Mn6IrNiN2 (Fm-3m)

The starting structure is that of Mn3IrN (Pm-3m), with 1/2 of the Ir replaced by Ni in one ordered arrangement.

How was it computed?
We optimised the atoms and lattice with plane-wave PBE in Quantum ESPRESSO, keeping the symmetry. For comparison we relaxed it with the machine-learned potential SevenNet-l3i5.

Computing times, on virtual CPUs of a shared server
Method | k-points | One run
PBE (Quantum ESPRESSO) | 8×8×8 | 2.6 min on 8 CPUs
SevenNet-l3i5 | n/a | under 1 s on 1 CPU
One run is the wall time to compute the 10-atom cell from scratch, at fixed geometry with those k-points, plus any analysis of its bands, orbitals and charges, which differs between methods.

The density of states is a broadened average over interpolated bands, and can be 20% or more from the value at the Fermi level itself. The formation energy's elemental references include antiferromagnetic fcc Mn. The spins were started parallel, and another order may lie lower.

Where are the atoms?
The crystal is cubic (Fm-3m). Its primitive cell in POSCAR format:
Mn6IrNiN2
1.0
0 3.8622 3.8622
3.8622 0 3.8622
3.8622 3.8622 0
N Mn Ni Ir
2 6 1 1
Direct
0.25 0.25 0.25
0.75 0.75 0.75
0.5 0 0
0 0 0.5
0 0.5 0
0 0.5 0.5
0.5 0.5 0
0.5 0 0.5
0.5 0.5 0.5
0 0 0

What does the calculation predict?
Property | Method and value
Formation energy (eV/atom) | PBE gives −0.160, SevenNet-l3i5 gives −0.160
Spin moment per atom (μB) | PBE gives 1.76
Volume per atom (Å³) | PBE gives 11.52, SevenNet-l3i5 gives 11.55
Density of states at E_F (states/eV per atom) | PBE gives 1.07

It has no band gap in PBE, and the states at the Fermi level are mainly Mn d.

What is known of its stability?
At 0 K, SevenNet-l3i5 finds it unstable against strain.